Relaxed structures: CuSn

In CuSn, every Cu atom was replaced by Ni or Pd. Each began in the structure of CuSn, and the atoms and the lattice relaxed within its symmetry.

CuSn (P21/m), relaxed in PBEsol (our DFT code):
{"group": "P2_1/m", "cell": {"a": 3.761, "b": 4.013, "c": 5.073, "beta": 111.72}, "sites": [["Cu", "2e", 0.0764, 0.75, 0.1534], ["Sn", "2e", 0.3605, 0.75, 0.7188]]}

CuSn (P21/m), relaxed in BEEF-vdW (VASP):
{"group": "P2_1/m", "cell": {"a": 3.849, "b": 4.148, "c": 5.23, "beta": 111.6}, "sites": [["Cu", "2e", 0.0759, 0.25, 0.153], ["Sn", "2e", 0.3589, 0.25, 0.7193]]}

CuSn (P21/m), relaxed in LDA (SIESTA):
{"group": "P2_1/m", "cell": {"a": 3.714, "b": 3.971, "c": 5.066, "beta": 111.47}, "sites": [["Cu", "2e", 0.076, 0.25, 0.1515], ["Sn", "2e", 0.3572, 0.25, 0.716]]}

NiSn (Cmcm), relaxed in PBEsol (our DFT code):
{"group": "Cmcm", "cell": {"a": 3.374, "b": 9.507, "c": 3.974}, "sites": [["Ni", "4c", 0, 0.0798, 0.75], ["Sn", "4c", 0, 0.3574, 0.75]]}

NiSn (started in Cmcm), relaxed in BEEF-vdW (VASP):
{"group": "P2_1/m", "cell": {"a": 3.444, "b": 4.064, "c": 5.158, "beta": 109.41}, "sites": [["Ni", "2e", 0.0803, 0.25, 0.16], ["Sn", "2e", 0.3577, 0.25, 0.7156]]}

NiSn (started in Cmcm), relaxed in r2SCAN (our DFT code):
{"group": "P2_1/m", "cell": {"a": 3.4, "b": 3.997, "c": 5.049, "beta": 109.64}, "sites": [["Ni", "2e", 0.0802, 0.25, 0.16], ["Sn", "2e", 0.358, 0.25, 0.7163]]}

NiSn (started in Cmcm), relaxed in HSE06 (our DFT code):
{"group": "P2_1/m", "cell": {"a": 3.323, "b": 3.999, "c": 5.092, "beta": 108.92}, "sites": [["Ni", "2e", 0.0826, 0.75, 0.1642], ["Sn", "2e", 0.3586, 0.75, 0.716]]}

PdSn (Cmcm), unstable to distortion according to a learned potential, relaxed in PBEsol (our DFT code):
{"group": "Cmcm", "cell": {"a": 3.389, "b": 10.29, "c": 4.263}, "sites": [["Pd", "4c", 0, 0.0878, 0.75], ["Sn", "4c", 0, 0.3562, 0.75]]}

PdSn (started in Cmcm), unstable to distortion according to a learned potential, relaxed in BEEF-vdW (VASP):
{"group": "P2_1/m", "cell": {"a": 3.463, "b": 4.405, "c": 5.539, "beta": 108.18}, "sites": [["Pd", "2e", 0.0883, 0.25, 0.1758], ["Sn", "2e", 0.3568, 0.25, 0.7142]]}

PdSn (started in Cmcm), unstable to distortion according to a learned potential, relaxed in r2SCAN (our DFT code):
{"group": "P2_1/m", "cell": {"a": 3.439, "b": 4.267, "c": 5.456, "beta": 108.24}, "sites": [["Pd", "2e", 0.0898, 0.25, 0.1778], ["Sn", "2e", 0.3566, 0.25, 0.7133]]}

PdSn (started in Cmcm), unstable to distortion according to a learned potential, relaxed in HSE06 (our DFT code):
{"group": "P2_1/m", "cell": {"a": 3.377, "b": 4.293, "c": 5.465, "beta": 107.92}, "sites": [["Pd", "2e", 0.0892, 0.25, 0.1772], ["Sn", "2e", 0.3546, 0.25, 0.7104]]}

PdSn (Cmcm), unstable to distortion according to a learned potential, relaxed in LDA (SIESTA):
{"group": "Cmcm", "cell": {"a": 3.395, "b": 10.24, "c": 4.227}, "sites": [["Pd", "4c", 0, 0.0867, 0.75], ["Sn", "4c", 0, 0.3558, 0.75]]}

NiSn (P21/m), held on the lattice of CuSn, relaxed in PBEsol (our DFT code):
{"group": "P2_1/m", "cell": {"a": 3.761, "b": 4.012, "c": 5.073, "beta": 111.72}, "sites": [["Ni", "2e", 0.078, 0.75, 0.1538], ["Sn", "2e", 0.3605, 0.75, 0.72]]}

NiSn (P21/m), held on the lattice of CuSn, relaxed in HSE06 (our DFT code):
{"group": "P2_1/m", "cell": {"a": 3.888, "b": 4.109, "c": 5.04, "beta": 112.55}, "sites": [["Ni", "2e", 0.0813, 0.25, 0.1584], ["Sn", "2e", 0.3639, 0.25, 0.7282]]}
